Relaxed structures: Li2Co3NbO8

In Li2Co3NbO8, every Nb atom was replaced by V, Sb or Ta. Each began in the structure of Li2Co3NbO8, and the atoms and the lattice relaxed within its symmetry.

Li2Co3VO8 (R-3m), relaxed in PBEsol (VASP):
{"group": "R-3m", "cell": {"a": 5.717, "c": 13.368}, "sites": [["Co", "9e", 0, 0.5, 0], ["Li", "6c", 0, 0, 0.1221], ["O", "6c", 0, 0, 0.2645], ["O", "18h", 0.0314, 0.5157, 0.2537], ["V", "3b", 0, 0, 0.5]]}

Li2Co3SbO8 (R-3m), relaxed in PBEsol (VASP):
{"group": "R-3m", "cell": {"a": 5.714, "c": 14.427}, "sites": [["Co", "9e", 0, 0.5, 0], ["Li", "6c", 0, 0, 0.1254], ["O", "6c", 0, 0, 0.2668], ["O", "18h", 0.027, 0.5135, 0.2589], ["Sb", "3b", 0, 0, 0.5]]}
